Relaxed structures: TaNbGa6

Films of TaNbGa6 with (010) faces were cut to different thicknesses. Each has the bulk's composition, and bare surfaces. Indices refer to the conventional cell of the ordered crystal (C2/m). On the tetragonal axes of the simpler crystal in which Nb and Ta aren't told apart, (010) is of the type {100}. The in-plane lattice was held at the bulk's, and all atoms relaxed.

TaNbGa6 (C2/m), relaxed in PBE (GPAW):
{"group": "C2/m", "cell": {"a": 9.58, "b": 3.833, "c": 7.666, "beta": 113.58}, "sites": [["Ga", "4i", 0.0004, 0.5, 0.7511], ["Ga", "4i", 0.2499, 0, 0.3753], ["Ga", "4i", 0.2499, 0.5, 0.1253], ["Nb", "2a", 0, 0, 0], ["Ta", "2c", 0, 0, 0.5]]}

The (010) surface of TaNbGa6 (C2/m), 3.8 Å film, relaxed in PBE (GPAW):
16
Lattice="7.6661 -0.0001 0 -3.833 8.7799 0 0 0 14.9164" pbc="T T F"
Ga 1.94 0.896 6.073
Ga 1.893 7.884 6.073
Ga 3.912 2.521 6.271
Ga -0.079 6.259 6.271
Ga -0.018 2.584 6.682
Ga 3.851 6.196 6.682
Ta 1.917 4.39 7.064
Nb -1.916 4.39 7.178
Nb 0 0 7.738
Ta 3.833 0 7.852
Ga 5.767 1.806 8.234
Ga -1.934 6.973 8.234
Ga 1.838 1.869 8.646
Ga 1.995 6.911 8.646
Ga 3.81 3.494 8.843
Ga 0.023 5.286 8.843

The (010) surface of TaNbGa6 (C2/m), 5.7 Å film, relaxed in PBE (GPAW):
24
Lattice="7.6661 -0.0001 0 -3.833 8.7799 0 0 0 16.8327" pbc="T T F"
Ga 5.754 0.473 6.449
Ga 0.046 2.345 6.432
Ga 3.789 2.342 6.434
Ga 0.044 6.438 6.434
Ga 3.787 6.434 6.432
Ga -1.92 8.306 6.449
Nb -1.916 4.39 6.564
Ta 1.917 4.39 6.81
Nb 0 0 8.416
Ta 3.833 0 8.416
Ga 1.913 1.979 8.416
Ga 5.755 2.275 8.416
Ga -0.111 4.391 8.416
Ga 3.944 4.389 8.416
Ga -1.922 6.505 8.416
Ga 1.92 6.801 8.416
Ta 1.917 4.39 10.022
Nb -1.916 4.39 10.268
Ga 5.754 0.473 10.383
Ga 0.046 2.345 10.4
Ga 3.789 2.342 10.399
Ga 0.044 6.438 10.399
Ga 3.787 6.434 10.4
Ga -1.92 8.306 10.383

The (010) surface of TaNbGa6 (C2/m), 7.7 Å film, relaxed in PBE (GPAW):
32
Lattice="7.6661 -0.0001 0 -3.833 8.7799 0 0 0 18.7491" pbc="T T F"
Ga 5.769 0.639 6.33
Ga -1.936 8.141 6.33
Ga 0.027 2.411 6.431
Ga 3.796 2.397 6.393
Ga 0.037 6.383 6.393
Ga 3.806 6.369 6.431
Nb -1.916 4.39 6.743
Ta 1.917 4.39 6.718
Nb 0 0 8.337
Ta 3.833 0 8.266
Ga 1.946 2.083 8.265
Ga 1.888 6.697 8.265
Ga 5.71 2.239 8.487
Ga -1.877 6.541 8.487
Ga 0.022 4.412 8.565
Ga 3.811 4.368 8.565
Ga 1.939 0.022 10.184
Ga 1.894 8.758 10.184
Ga 0.04 2.151 10.262
Ga 3.794 6.629 10.262
Nb -1.916 4.39 10.412
Ga 3.804 2.307 10.484
Ta 1.917 4.39 10.483
Ga 0.029 6.473 10.484
Nb 0 0 12.006
Ta 3.833 0 12.031
Ga 5.722 1.979 12.318
Ga -1.889 6.801 12.318
Ga 1.953 1.993 12.356
Ga -0.019 3.751 12.42
Ga 3.852 5.029 12.42
Ga 1.88 6.787 12.356

The (010) surface of TaNbGa6 (C2/m), 9.6 Å film, relaxed in PBE (GPAW):
40
Lattice="7.6661 -0.0001 0 -3.833 8.7799 0 0 0 20.6654" pbc="T T F"
Ga 5.755 0.476 6.369
Ga -0.006 2.384 6.405
Ga 3.835 2.38 6.414
Ga -0.002 6.4 6.414
Ga 3.839 6.395 6.405
Ga -1.922 8.304 6.369
Nb -1.916 4.39 6.701
Ta 1.917 4.39 6.735
Ga 1.913 2.043 8.224
Ga 1.92 6.737 8.224
Nb 0 0 8.419
Ta 3.833 0 8.405
Ga 5.751 2.199 8.462
Ga -0.008 4.388 8.492
Ga 3.841 4.391 8.492
Ga -1.918 6.581 8.462
Ga 1.91 0.01 10.333
Ga 0.074 2.185 10.333
Ga 3.759 2.186 10.333
Nb -1.916 4.39 10.333
Ta 1.917 4.39 10.333
Ga 0.074 6.594 10.333
Ga 3.759 6.595 10.333
Ga 1.923 8.77 10.333
Nb 0 0 12.246
Ga 5.751 2.199 12.204
Ga -0.008 4.388 12.174
Ga 3.841 4.391 12.174
Ga -1.918 6.581 12.204
Ta 3.833 0 12.261
Ga 1.913 2.043 12.441
Ga 1.92 6.737 12.441
Ta 1.917 4.39 13.931
Nb -1.916 4.39 13.965
Ga 5.755 0.476 14.296
Ga -0.006 2.384 14.261
Ga 3.835 2.38 14.252
Ga -0.002 6.4 14.252
Ga 3.839 6.395 14.261
Ga -1.922 8.304 14.296
